Relaxed structures: GaB3N3P

In GaB3N3P, every P atom was replaced by As or Sb. Each began in the structure of GaB3N3P, and the atoms and the lattice relaxed within its symmetry.

GaB3N3As (Pmm2), held on the lattice of GaB3N3P, relaxed in PBE+D3(BJ) (VASP):
{"group": "Pmm2", "cell": {"a": 2.808, "b": 6.674, "c": 5.043}, "sites": [["As", "1a", 0, 0, 0.1893], ["B", "1a", 0, 0, 0.5628], ["B", "1b", 0, 0.5, 0.1475], ["B", "1c", 0.5, 0, 0.9611], ["Ga", "1d", 0.5, 0.5, 0.6455], ["N", "1b", 0, 0.5, 0.8659], ["N", "1c", 0.5, 0, 0.6801], ["N", "1d", 0.5, 0.5, 0.2812]]}
